Relaxed structures: Nb4Ir3Rh

One point defect at a time was put into Nb4Ir3Rh: Ir vacancy (next to 4 Ir and 8 Nb); Ir vacancy (next to 2 Ir, 8 Nb and 2 Rh); B interstitial. The perfect cell has 32 atoms. Its lattice was held, and the atoms relaxed.

A neutral Ir vacancy (next to 4 Ir and 8 Nb) in Nb4Ir3Rh (Pmmm), 32-atom cell, relaxed in r2SCAN:
{"group": "Fmmm", "cell": {"a": 8.09, "b": 15.452, "c": 16.159}, "sites": [["Ir", "4a", 0, 0, 0], ["Ir", "8h", 0, 0.2452, 0.5], ["Ir", "16j", 0.25, 0.25, 0.1248], ["Ir", "16n", 0.2472, 0, 0.1262], ["Nb", "16k", 0.25, 0.1265, 0.25], ["Nb", "16m", 0, 0.1204, 0.3755], ["Nb", "16m", 0, 0.1281, 0.1232], ["Nb", "16o", 0.2484, 0.1222, 0], ["Rh", "8c", 0, 0.25, 0.25], ["Rh", "8i", 0, 0, 0.2495]]}

A neutral Ir vacancy (next to 4 Ir and 8 Nb) in Nb4Ir3Rh (Pmmm), 32-atom cell, relaxed in PBEsol:
{"group": "Fmmm", "cell": {"a": 8.034, "b": 15.388, "c": 16.045}, "sites": [["Ir", "4b", 0, 0, 0.5], ["Ir", "8h", 0, 0.2468, 0], ["Ir", "16j", 0.25, 0.25, 0.1247], ["Ir", "16n", 0.2472, 0, 0.3736], ["Nb", "16k", 0.25, 0.1265, 0.25], ["Nb", "16m", 0, 0.1208, 0.1245], ["Nb", "16m", 0, 0.1277, 0.3766], ["Nb", "16o", 0.2494, 0.1221, 0.5], ["Rh", "8c", 0, 0.25, 0.25], ["Rh", "8i", 0, 0, 0.2502]]}

A neutral Ir vacancy (next to 2 Ir, 8 Nb and 2 Rh) in Nb4Ir3Rh (Pmmm), 32-atom cell, relaxed in r2SCAN:
{"group": "Fmm2", "cell": {"a": 8.09, "b": 15.452, "c": 16.159}, "sites": [["Ir", "4a", 0, 0, 0.251], ["Ir", "4a", 0, 0, 0.4996], ["Ir", "4a", 0, 0, 0.7514], ["Ir", "8b", 0.25, 0.25, 0.1242], ["Ir", "8c", 0, 0.2453, 0.9994], ["Ir", "8c", 0, 0.25, 0.7503], ["Ir", "8d", 0.2469, 0, 0.6256], ["Nb", "8c", 0, 0.1209, 0.1248], ["Nb", "8c", 0, 0.1226, 0.8744], ["Nb", "8c", 0, 0.1276, 0.3763], ["Nb", "8c", 0, 0.1278, 0.6239], ["Nb", "16e", 0.248, 0.1224, 0.5006], ["Nb", "16e", 0.2497, 0.1262, 0.2495], ["Rh", "8b", 0.25, 0.25, 0.3754], ["Rh", "8d", 0.2481, 0, 0.3747]]}

A neutral Ir vacancy (next to 2 Ir, 8 Nb and 2 Rh) in Nb4Ir3Rh (Pmmm), 32-atom cell, relaxed in PBEsol:
{"group": "Fmm2", "cell": {"a": 8.034, "b": 15.388, "c": 16.045}, "sites": [["Ir", "4a", 0, 0, 0.2486], ["Ir", "4a", 0, 0, 0.5004], ["Ir", "4a", 0, 0, 0.7493], ["Ir", "8b", 0.25, 0.25, 0.376], ["Ir", "8c", 0, 0.2469, 0.0005], ["Ir", "8c", 0, 0.25, 0.7497], ["Ir", "8d", 0.2469, 0, 0.3742], ["Nb", "8c", 0, 0.1212, 0.8753], ["Nb", "8c", 0, 0.1228, 0.1254], ["Nb", "8c", 0, 0.1273, 0.6237], ["Nb", "8c", 0, 0.1275, 0.376], ["Nb", "16e", 0.2489, 0.1224, 0.4996], ["Nb", "16e", 0.2497, 0.1262, 0.7504], ["Rh", "8b", 0.25, 0.25, 0.1244], ["Rh", "8d", 0.248, 0, 0.6255]]}

A neutral B interstitial in Nb4Ir3Rh (Pmmm), 32-atom cell, relaxed in r2SCAN:
{"group": "Fmmm", "cell": {"a": 8.09, "b": 15.452, "c": 16.159}, "sites": [["B", "4b", 0, 0, 0.5], ["Ir", "8d", 0.25, 0, 0.25], ["Ir", "8f", 0.25, 0.25, 0.25], ["Ir", "8i", 0, 0, 0.1235], ["Ir", "8i", 0, 0, 0.3739], ["Ir", "16m", 0, 0.2487, 0.1264], ["Nb", "8h", 0, 0.1263, 0], ["Nb", "8h", 0, 0.1427, 0.5], ["Nb", "16m", 0, 0.1244, 0.2493], ["Nb", "32p", 0.2496, 0.125, 0.1271], ["Rh", "8e", 0.25, 0.25, 0], ["Rh", "8g", 0.2459, 0, 0]]}

A neutral B interstitial in Nb4Ir3Rh (Pmmm), 32-atom cell, relaxed in PBEsol:
{"group": "Fmmm", "cell": {"a": 8.034, "b": 15.388, "c": 16.045}, "sites": [["B", "4a", 0, 0, 0], ["Ir", "8d", 0.25, 0, 0.25], ["Ir", "8f", 0.25, 0.25, 0.25], ["Ir", "8i", 0, 0, 0.1267], ["Ir", "8i", 0, 0, 0.3765], ["Ir", "16m", 0, 0.2487, 0.3735], ["Nb", "8h", 0, 0.1266, 0.5], ["Nb", "8h", 0, 0.1422, 0], ["Nb", "16m", 0, 0.1245, 0.2508], ["Nb", "32p", 0.2499, 0.1251, 0.3732], ["Rh", "8e", 0.25, 0.25, 0], ["Rh", "8g", 0.2451, 0, 0.5]]}
